Crystal record: Li4Ga4SiGe3 (P-43m)

This crystal was built from LiGaSi (F-43m) by replacing 75% of the Si by Ge in an ordered pattern.

Method
We optimised the atoms and lattice with plane-wave PBEsol in GPAW, keeping the symmetry. For comparison we relaxed it with the machine-learned potential PET-OMat-S.

Computing times, on virtual CPUs of a shared Intel Xeon server
Method | k-points | One run
PBEsol (GPAW) | 5×5×5 | 23 s on 2 CPUs
PET-OMat-S | n/a | under 1 s on 1 CPU
One run is the wall time to compute the 12-atom cell from scratch, at fixed geometry with those k-points, plus any analysis of its bands, orbitals and charges, which differs between methods.

The density of states is a broadened average over interpolated bands, and can be 20% or more from the value at the Fermi level itself.

Structure
The crystal is cubic (P-43m). Its primitive cell in extended XYZ format, in Å:
12
Lattice="0 5.9422 0 0 0 5.9422 5.9422 0 0" pbc="T T T"
Li 0 0 0
Li 2.971 0 2.971
Li 2.971 2.971 0
Li 0 2.971 2.971
Ge 2.971 2.971 2.971
Ge 0 2.971 0
Ge 2.971 0 0
Si 0 0 2.971
Ga 4.469 4.469 4.445
Ga 1.474 4.469 1.498
Ga 1.474 1.474 4.445
Ga 4.469 1.474 1.498

Stability
At 0 K, PBEsol finds no imaginary vibration at the zone centre.

Properties
Property | PBEsol | PET-OMat-S
Formation energy (eV/atom) | −0.220 | −0.215
Volume per atom (Å³) | 17.49 | 17.73
Bulk modulus (GPa) | 57 | 55
Density of states within 0.4 eV of E_F (states/eV per atom) | 0.06 | n/a
Shear modulus (GPa) | 40 | 36
Debye temperature from elasticity (K) | 382 | 364

It has no band gap in PBEsol.